Trigonal Zn3HfRh8 from first principles

This crystal was built from Mg3HfCo8 (P3m1) by replacing Co by Rh, then replacing Mg by Cd, then replacing Cd by Zn.

We optimised the atoms and lattice with plane-wave r2SCAN, keeping the symmetry. For comparison we relaxed it with the hybrid HSE06 and PBEsol.

Computing times, on virtual CPUs of a shared AMD EPYC server
Method | k-points | One run
r2SCAN | 7×7×4 | 2.2 min on 1 CPU
PBEsol | 7×7×4 | 74 s on 1 CPU
r2SCAN+SOC | 7×7×4 | 2.7 min on 2 CPUs
HSE06 | 7×7×4 | 74 s on 8 CPUs
One run is the wall time to compute the 12-atom cell from scratch, at fixed geometry with those k-points, plus any analysis of its bands, orbitals and charges, which differs between methods.

A machine-learned potential finds that this structure, once disturbed, distorts and gains at least 167 meV per atom. HSE06 tends to make a metal's bands too wide and its moments too large, so a GGA is often nearer to measurement. The density of states is a broadened average over interpolated bands, and can be 20% or more from the value at the Fermi level itself.

The crystal is trigonal (P3m1). Its primitive cell in POSCAR format:
Zn3HfRh8
1.0
5.0644 0 0
-2.5322 4.3859 0
0 0 8.2358
Zn Rh Hf
3 8 1
Direct
0 0 0.0095
0 0 0.3501
0.3333 0.6667 0.481
0.6667 0.3333 0.4336
0.6667 0.3333 0.9335
0.4956 0.5044 0.1812
0.4956 0.9913 0.1812
0.0087 0.5044 0.1812
0.8384 0.1616 0.6805
0.8384 0.6767 0.6805
0.3233 0.1616 0.6805
0.3333 0.6667 0.8547

Property | Method and value
Formation energy (eV/atom) | r2SCAN gives −0.183, HSE06 gives −0.291, PBEsol gives −0.132
Volume per atom (Å³) | r2SCAN gives 15.24, HSE06 gives 15.18, PBEsol gives 15.03
Density of states within 0.4 eV of E_F (states/eV per atom) | r2SCAN gives 0.66, HSE06 gives 0.42, PBEsol gives 0.72
Highest phonon at Γ (cm⁻¹) | PBEsol gives 359

It has no band gap in r2SCAN, and the states at the Fermi level are mainly Rh d. It has none in HSE06 either.

At 0 K, PBEsol finds it unstable, with imaginary vibration at the zone centre (down to 74i cm⁻¹).